Relaxed structures: FeCoNi

Films of FeCoNi with (100) faces were cut to different thicknesses. Each has the bulk's composition, and bare surfaces. Indices refer to the conventional cell of the ordered crystal (Imm2). The in-plane lattice was held at the bulk's, and all atoms relaxed.

The (100) surface of FeCoNi (Imm2), 5.0 Å film, spin-polarized, relaxed in PBE (VASP):
12
Lattice="3.5771 0 0 0 7.5744 0 0 0 16.7224" pbc="T T F"
Ni 1.789 1.268 6.582
Fe 1.789 6.366 6.567
Co 1.789 3.731 6.695
Fe 0 2.515 7.709
Ni 0 5.059 7.681
Co 0 7.572 7.675
Ni 1.789 1.271 9.041
Co 1.789 3.785 9.047
Fe 1.789 6.303 9.013
Co 0 7.518 10.028
Ni 0 5.055 10.14
Fe 0 2.578 10.155
